Relaxed structures: Sc4TiN4P

Biaxial strain was applied to Sc4TiN4P in the (100) plane. Positive strain is tensile. Indices refer to the conventional cell of the ordered crystal (Cm). The atoms and the rest of the lattice relaxed, so that the only stress is the imposed one.

Sc4TiN4P (Cm), -1.5% biaxial strain in the (100) plane, relaxed in PBEsol (VASP):
{"group": "Cm", "cell": {"a": 10.764, "b": 3.135, "c": 8.008, "beta": 118.8}, "sites": [["N", "2a", 0.1036, 0.5, 0.9065], ["N", "2a", 0.1924, 0, 0.2917], ["N", "2a", 0.3056, 0.5, 0.717], ["N", "2a", 0.4085, 0, 0.1066], ["P", "2a", 0.007, 0, 0.4985], ["Sc", "2a", 0.0019, 0, 0.9962], ["Sc", "2a", 0.2127, 0, 0.824], ["Sc", "2a", 0.2902, 0.5, 0.1881], ["Sc", "2a", 0.3837, 0, 0.6138], ["Ti", "2a", 0.0944, 0.5, 0.3575]]}

Sc4TiN4P (Cm), -3% biaxial strain in the (100) plane, relaxed in PBEsol (VASP):
{"group": "Cm", "cell": {"a": 10.834, "b": 3.088, "c": 7.886, "beta": 118.74}, "sites": [["N", "2a", 0.0916, 0.5, 0.8938], ["N", "2a", 0.1981, 0, 0.2883], ["N", "2a", 0.3059, 0.5, 0.7064], ["N", "2a", 0.3972, 0, 0.0941], ["P", "2a", 0.4938, 0.5, 0.5013], ["Sc", "2a", 0.1167, 0.5, 0.3881], ["Sc", "2a", 0.2094, 0, 0.8123], ["Sc", "2a", 0.2879, 0.5, 0.1776], ["Sc", "2a", 0.4986, 0.5, 0.0029], ["Ti", "2a", 0.4009, 0, 0.6351]]}

Sc4TiN4P (Cm), -4.5% biaxial strain in the (100) plane, relaxed in PBEsol (VASP):
{"group": "Cm", "cell": {"a": 10.917, "b": 3.04, "c": 7.765, "beta": 118.62}, "sites": [["N", "2a", 0.0934, 0.5, 0.8962], ["N", "2a", 0.2029, 0, 0.2958], ["N", "2a", 0.3037, 0.5, 0.7043], ["N", "2a", 0.3985, 0, 0.0948], ["P", "2a", 0.4948, 0.5, 0.5024], ["Sc", "2a", 0.1157, 0.5, 0.3885], ["Sc", "2a", 0.2094, 0, 0.8138], ["Sc", "2a", 0.2895, 0.5, 0.1801], ["Sc", "2a", 0.4993, 0.5, 0.0006], ["Ti", "2a", 0.3927, 0, 0.6236]]}

Sc4TiN4P (Cm), -4.5% biaxial strain in the (100) plane, other dimensions held, relaxed in PBEsol (VASP):
{"group": "Cm", "cell": {"a": 10.591, "b": 3.04, "c": 7.764, "beta": 117.79}, "sites": [["N", "2a", 0.0923, 0.5, 0.8941], ["N", "2a", 0.2006, 0, 0.2902], ["N", "2a", 0.3041, 0.5, 0.7065], ["N", "2a", 0.3984, 0, 0.0951], ["P", "2a", 0.4938, 0.5, 0.5011], ["Sc", "2a", 0.1162, 0.5, 0.3881], ["Sc", "2a", 0.2079, 0, 0.8125], ["Sc", "2a", 0.2896, 0.5, 0.1783], ["Sc", "2a", 0.4994, 0.5, 0.0025], ["Ti", "2a", 0.3977, 0, 0.6317]]}
